Relaxed structures: Ca2Ir4ZnGa3

One point defect at a time was put into Ca2Ir4ZnGa3: Ir-on-Zn antisite; Ir vacancy (site 2 of 3); H interstitial. The perfect cell has 40 atoms. Its lattice was held, and the atoms relaxed.

Ca2Ir4ZnGa3 (P-4m2), relaxed in r2SCAN+D3(BJ):
{"group": "P-4m2", "cell": {"a": 4.153, "c": 10.29}, "sites": [["Ca", "2g", 0, 0.5, 0.2446], ["Ga", "1d", 0, 0, 0.5], ["Ga", "2g", 0, 0.5, 0.8696], ["Ir", "1a", 0, 0, 0], ["Ir", "1b", 0.5, 0.5, 0], ["Ir", "2g", 0, 0.5, 0.633], ["Zn", "1c", 0.5, 0.5, 0.5]]}

A neutral Ir-on-Zn antisite in Ca2Ir4ZnGa3 (P-4m2), 40-atom cell, relaxed in r2SCAN:
{"group": "I-4m2", "cell": {"a": 8.36, "c": 20.619}, "sites": [["Ca", "8i", 0, 0.2486, 0.3789], ["Ca", "8i", 0, 0.2528, 0.879], ["Ga", "8h", 0.2485, 0.2515, 0.75], ["Ga", "8i", 0, 0.2479, 0.0653], ["Ga", "8i", 0, 0.2503, 0.5639], ["Ir", "2a", 0, 0, 0], ["Ir", "2b", 0, 0, 0.5], ["Ir", "2c", 0, 0.5, 0.25], ["Ir", "4f", 0, 0.5, 0.0011], ["Ir", "8g", 0.2496, 0.2496, 0], ["Ir", "8i", 0, 0.2472, 0.1843], ["Ir", "8i", 0, 0.2518, 0.6827], ["Zn", "2d", 0, 0.5, 0.75], ["Zn", "4e", 0, 0, 0.2512]]}

A neutral Ir-on-Zn antisite in Ca2Ir4ZnGa3 (P-4m2), 40-atom cell, relaxed in PBEsol:
{"group": "I-4m2", "cell": {"a": 8.259, "c": 20.804}, "sites": [["Ca", "8i", 0, 0.2486, 0.3783], ["Ca", "8i", 0, 0.2526, 0.8783], ["Ga", "8h", 0.249, 0.251, 0.75], ["Ga", "8i", 0, 0.2478, 0.0665], ["Ga", "8i", 0, 0.2503, 0.5652], ["Ir", "2a", 0, 0, 0], ["Ir", "2b", 0, 0, 0.5], ["Ir", "2c", 0, 0.5, 0.25], ["Ir", "4f", 0, 0.5, 0.001], ["Ir", "8g", 0.2496, 0.2496, 0], ["Ir", "8i", 0, 0.2474, 0.1835], ["Ir", "8i", 0, 0.2518, 0.6823], ["Zn", "2d", 0, 0.5, 0.75], ["Zn", "4e", 0, 0, 0.2512]]}

A neutral Ir-on-Zn antisite in Ca2Ir4ZnGa3 (P-4m2), 40-atom cell, relaxed in r2SCAN+D3(BJ):
{"group": "I-4m2", "cell": {"a": 8.306, "c": 20.58}, "sites": [["Ca", "8i", 0, 0.2486, 0.3787], ["Ca", "8i", 0, 0.2528, 0.8787], ["Ga", "8h", 0.2486, 0.2514, 0.75], ["Ga", "8i", 0, 0.2478, 0.0656], ["Ga", "8i", 0, 0.2503, 0.5643], ["Ir", "2a", 0, 0, 0], ["Ir", "2b", 0, 0, 0.5], ["Ir", "2c", 0, 0.5, 0.25], ["Ir", "4f", 0, 0.5, 0.0011], ["Ir", "8g", 0.2496, 0.2496, 0], ["Ir", "8i", 0, 0.2464, 0.184], ["Ir", "8i", 0, 0.2519, 0.6826], ["Zn", "2d", 0, 0.5, 0.75], ["Zn", "4e", 0, 0, 0.2515]]}

A neutral Ir vacancy (site 2 of 3) in Ca2Ir4ZnGa3 (P-4m2), 40-atom cell, relaxed in r2SCAN:
{"group": "I-4m2", "cell": {"a": 8.36, "c": 20.619}, "sites": [["Ca", "8i", 0, 0.2526, 0.3775], ["Ca", "8i", 0, 0.2543, 0.8776], ["Ga", "8h", 0.245, 0.255, 0.25], ["Ga", "8i", 0, 0.2442, 0.0577], ["Ga", "8i", 0, 0.249, 0.5679], ["Ir", "2b", 0, 0, 0.5], ["Ir", "4f", 0, 0.5, 0.5035], ["Ir", "8g", 0.2443, 0.2443, 0.5], ["Ir", "8i", 0, 0.2469, 0.6861], ["Ir", "8i", 0, 0.2502, 0.1788], ["Zn", "2c", 0, 0.5, 0.25], ["Zn", "2d", 0, 0.5, 0.75], ["Zn", "4e", 0, 0, 0.2459]]}

A neutral Ir vacancy (site 2 of 3) in Ca2Ir4ZnGa3 (P-4m2), 40-atom cell, relaxed in PBEsol:
{"group": "I-4m2", "cell": {"a": 8.259, "c": 20.804}, "sites": [["Ca", "8i", 0, 0.2443, 0.6263], ["Ca", "8i", 0, 0.2464, 0.1274], ["Ga", "8g", 0.2435, 0.2435, 0], ["Ga", "8i", 0, 0.2511, 0.3197], ["Ga", "8i", 0, 0.2596, 0.8074], ["Ir", "2c", 0, 0.5, 0.25], ["Ir", "4e", 0, 0, 0.2538], ["Ir", "8h", 0.2421, 0.2579, 0.25], ["Ir", "8i", 0, 0.249, 0.9272], ["Ir", "8i", 0, 0.2546, 0.4362], ["Zn", "2a", 0, 0, 0], ["Zn", "2b", 0, 0, 0.5], ["Zn", "4f", 0, 0.5, 0.5055]]}

A neutral Ir vacancy (site 2 of 3) in Ca2Ir4ZnGa3 (P-4m2), 40-atom cell, relaxed in r2SCAN+D3(BJ):
{"group": "I-4m2", "cell": {"a": 8.306, "c": 20.58}, "sites": [["Ca", "8i", 0, 0.253, 0.3774], ["Ca", "8i", 0, 0.2546, 0.8773], ["Ga", "8h", 0.2446, 0.2554, 0.25], ["Ga", "8i", 0, 0.2423, 0.0576], ["Ga", "8i", 0, 0.2491, 0.5683], ["Ir", "2b", 0, 0, 0.5], ["Ir", "4f", 0, 0.5, 0.5033], ["Ir", "8g", 0.2442, 0.2442, 0.5], ["Ir", "8i", 0, 0.2465, 0.6861], ["Ir", "8i", 0, 0.2503, 0.1783], ["Zn", "2c", 0, 0.5, 0.25], ["Zn", "2d", 0, 0.5, 0.75], ["Zn", "4e", 0, 0, 0.2456]]}

A neutral H interstitial in Ca2Ir4ZnGa3 (P-4m2), 40-atom cell, relaxed in r2SCAN:
41
Lattice="0 8.3603 0 -8.3603 0 0 4.1801 4.1801 10.3096" pbc="T T T"
Ir -6.27 2.09 0.025
Ir -2.09 2.09 0.021
Ir -4.17 4.187 0.014
Ir -0.01 4.187 0.014
Ir -4.17 8.353 0.014
Ir -0.01 8.353 0.014
Ir -2.09 6.27 0.052
Ga -6.27 4.194 1.327
Ga -6.27 8.347 1.327
Ga -2.09 4.171 1.373
Ga -2.09 8.369 1.373
Ca -4.17 2.09 2.498
Ca -0.01 2.09 2.498
Ca -4.146 6.27 2.525
Ca -0.034 6.27 2.525
Ir -2.09 4.122 3.834
Ir -6.27 4.299 3.763
Ir -6.27 8.241 3.763
Ir -2.09 8.419 3.834
Zn -6.27 2.09 4.787
Zn -2.09 6.27 5.107
Ga -4.196 4.188 5.165
Ga 0.016 4.188 5.165
Ga -4.196 8.352 5.165
Ga 0.016 8.352 5.165
Zn 2.09 6.27 5.292
Zn -2.09 10.45 5.351
Ir -4.137 6.27 6.549
Ir -0.043 6.27 6.549
Ir -4.412 10.45 6.511
Ir 0.232 10.45 6.511
H 2.09 10.45 6.854
Ca -2.09 4.16 7.807
Ca -2.09 8.38 7.807
Ca 2.09 4.266 7.859
Ca 2.09 8.274 7.859
Ga -4.164 6.27 9
Ga -0.016 6.27 9
Ga -4.198 10.45 8.976
Ga 0.018 10.45 8.976
Ir -2.09 10.45 10.282

A neutral H interstitial in Ca2Ir4ZnGa3 (P-4m2), 40-atom cell, relaxed in PBEsol:
41
Lattice="0 8.2591 0 -8.2591 0 0 4.1296 4.1296 10.4022" pbc="T T T"
Ir -6.194 2.065 0.037
Ir -2.065 2.065 0.015
Ir -4.12 4.141 0.013
Ir -0.01 4.141 0.013
Ir -2.065 6.194 0.048
Ir -4.12 8.248 0.013
Ir -0.01 8.248 0.013
Ga -2.065 4.117 1.406
Ga -6.194 4.151 1.366
Ga -6.194 8.238 1.366
Ga -2.065 8.271 1.406
Ca -4.132 2.065 2.531
Ca 0.002 2.065 2.531
Ca -4.089 6.194 2.56
Ca -0.041 6.194 2.56
Ir -2.065 4.055 3.85
Ir -6.194 4.267 3.79
Ir -6.194 8.122 3.79
Ir -2.065 8.334 3.85
Zn -6.194 2.065 4.833
Zn -2.065 6.194 5.122
Ga -4.143 4.141 5.211
Ga 0.014 4.141 5.211
Ga -4.143 8.248 5.211
Ga 0.014 8.248 5.211
Zn 2.065 6.194 5.37
Zn -2.065 10.324 5.405
Ir -4.064 6.194 6.624
Ir -0.065 6.194 6.624
Ir -4.355 10.324 6.577
Ir 0.226 10.324 6.577
H 2.065 10.324 6.926
Ca -2.065 4.104 7.865
Ca 2.065 4.225 7.921
Ca 2.065 8.164 7.921
Ca -2.065 8.285 7.865
Ga -4.152 10.324 9.024
Ga 0.022 10.324 9.024
Ga -4.107 6.194 9.062
Ga -0.023 6.194 9.062
Ir -2.065 10.324 10.365

A neutral H interstitial in Ca2Ir4ZnGa3 (P-4m2), 40-atom cell, relaxed in r2SCAN+D3(BJ):
41
Lattice="0 8.3057 0 -8.3057 0 0 4.1528 4.1528 10.29" pbc="T T T"
Ir -6.229 2.076 0.029
Ir -2.076 2.076 0.019
Ir -4.144 4.161 0.013
Ir -0.009 4.161 0.013
Ir -2.076 6.229 0.05
Ir -4.144 8.297 0.013
Ir -0.009 8.297 0.013
Ga -6.229 4.168 1.334
Ga -6.229 8.29 1.334
Ga -2.076 4.143 1.377
Ga -2.076 8.316 1.377
Ca -4.146 2.076 2.497
Ca -0.007 2.076 2.497
Ca -4.116 6.229 2.524
Ca -0.037 6.229 2.524
Ir -2.076 4.086 3.821
Ir -6.229 4.28 3.755
Ir -6.229 8.178 3.755
Ir -2.076 8.372 3.821
Zn -6.229 2.076 4.772
Zn -2.076 6.229 5.081
Ga -4.167 4.161 5.155
Ga 0.014 4.161 5.155
Ga -4.167 8.297 5.155
Ga 0.014 8.297 5.155
Zn 2.076 6.229 5.297
Zn -2.076 10.382 5.351
Ir -4.1 6.229 6.54
Ir -0.053 6.229 6.54
Ir -4.384 10.382 6.5
Ir 0.231 10.382 6.5
H 2.076 10.382 6.849
Ca -2.076 4.13 7.787
Ca 2.076 4.242 7.841
Ca 2.076 8.217 7.841
Ca -2.076 8.329 7.787
Ga -4.171 10.382 8.948
Ga 0.018 10.382 8.948
Ga -4.134 6.229 8.976
Ga -0.018 6.229 8.976
Ir -2.076 10.382 10.26
